Relaxed structures: Pb2TiSnO6

In Pb2TiSnO6, every Pb atom was replaced by Ca or Sr. Each began in the structure of Pb2TiSnO6, and the atoms and the lattice relaxed within its symmetry.

Ca2TiSnO6 (P4/mmm), held on the lattice of Pb2TiSnO6, relaxed in PBEsol (GPAW):
{"group": "P4/mmm", "cell": {"a": 4.006, "c": 7.962}, "sites": [["Ca", "2h", 0.5, 0.5, 0.2354], ["O", "2e", 0, 0.5, 0.5], ["O", "2f", 0, 0.5, 0], ["O", "2g", 0, 0, 0.2409], ["Sn", "1b", 0, 0, 0.5], ["Ti", "1a", 0, 0, 0]]}
